Relaxed structures: In4NP2As

The N and P atoms of In4NP2As were arranged in different patterns on the sites that they share. All patterns used one cell of 16 atoms with 6 of these sites, and the atoms and the lattice relaxed.

In4NP2As (Pmm2), Pmm2 order with 29% unlike pairs, relaxed in r2SCAN:
{"group": "Pmm2", "cell": {"a": 4.063, "b": 4.065, "c": 11.339}, "sites": [["As", "1c", 0.5, 0, 0.8964], ["In", "1a", 0, 0, 0.0388], ["In", "1a", 0, 0, 0.4862], ["In", "1d", 0.5, 0.5, 0.2203], ["In", "1d", 0.5, 0.5, 0.7548], ["N", "1b", 0, 0.5, 0.1298], ["P", "1b", 0, 0.5, 0.6205], ["P", "1c", 0.5, 0, 0.3532]]}

In4NP2As (Pmm2), Pmm2 order with 29% unlike pairs, relaxed in PBEsol:
{"group": "Pmm2", "cell": {"a": 4.045, "b": 4.048, "c": 11.301}, "sites": [["As", "1a", 0, 0, 0.8962], ["In", "1b", 0, 0.5, 0.2204], ["In", "1b", 0, 0.5, 0.7544], ["In", "1c", 0.5, 0, 0.039], ["In", "1c", 0.5, 0, 0.4862], ["N", "1d", 0.5, 0.5, 0.13], ["P", "1a", 0, 0, 0.3534], ["P", "1d", 0.5, 0.5, 0.6203]]}

In4NP2As (C2), relaxed in PBEsol:
{"group": "C2", "cell": {"a": 8.085, "b": 22.518, "c": 5.717, "beta": 134.95}, "sites": [["As", "2b", 0, 0.1874, 0.5], ["As", "2b", 0, 0.6765, 0.5], ["In", "4c", 0.2054, 0.4987, 0.9543], ["In", "4c", 0.2341, 0.6106, 0.4418], ["In", "4c", 0.2343, 0.3872, 0.523], ["In", "4c", 0.2488, 0.7534, 0.9729], ["N", "2a", 0, 0.5532, 0], ["N", "2b", 0, 0.4439, 0.5], ["P", "2a", 0, 0.0561, 0], ["P", "2a", 0, 0.3252, 0], ["P", "2a", 0, 0.8154, 0], ["P", "2b", 0, 0.9424, 0.5]]}
